AuPd5Sn6 (P-3m1)

AuPd5Sn6 was modelled from AuCu5Sn6 (P-3m1; itself made from SnCu by substitution) by replacing Cu by Pd.

How was it computed?
We optimised the atoms and lattice with plane-wave r2SCAN in VASP, keeping the symmetry. For comparison we relaxed it with PBEsol (GPAW), the machine-learned potential PET-OMat-S and LDA (VASP).

Computing times, on virtual CPUs of a shared Intel Xeon server
Method | k-points | One run
r2SCAN (VASP) | 8×8×2 | not given
PBEsol (GPAW) | 8×8×2 | 2.7 min on 8 CPUs
LDA (VASP) | 8×8×2 | not given
TPSS (VASP) | 8×8×2 | not given
PET-OMat-S | n/a | under 1 s on 1 CPU
One run is the wall time to compute the 12-atom cell from scratch, at fixed geometry with those k-points, plus any analysis of its bands, orbitals and charges, which differs between methods.

The density of states is a broadened average over interpolated bands, and can be 20% or more from the value at the Fermi level itself.

Where are the atoms?
The crystal is trigonal (P-3m1). Its primitive cell in POSCAR format:
AuPd5Sn6
1.0
4.1135 0 0
-2.0567 3.5624 0
0 0 16.8631
Pd Sn Au
5 6 1
Direct
0 0 0.6634
0 0 0.8283
0 0 0.1717
0 0 0.3366
0 0 0.5
0.3333 0.6667 0.7463
0.6667 0.3333 0.9094
0.3333 0.6667 0.0906
0.6667 0.3333 0.2537
0.3333 0.6667 0.4178
0.6667 0.3333 0.5822
0 0 0

What does the calculation predict?
Formation energy (eV/atom): r2SCAN gives −0.436, PBEsol gives −0.499, PET-OMat-S gives −0.452, LDA gives −0.522
Volume per atom (Å³): r2SCAN gives 20.59, PBEsol gives 20.13, PET-OMat-S gives 21.17, LDA gives 19.67
Bulk modulus (GPa): PET-OMat-S gives 94
Density of states within 0.4 eV of E_F (states/eV per atom): r2SCAN gives 0.39, PBEsol gives 0.40, LDA gives 0.39

It has no band gap in r2SCAN, and the states at the Fermi level are mainly Pd d and Sn p.

What is known of its stability?
At 0 K, PET-OMat-S finds no imaginary vibration in a supercell of 48 atoms.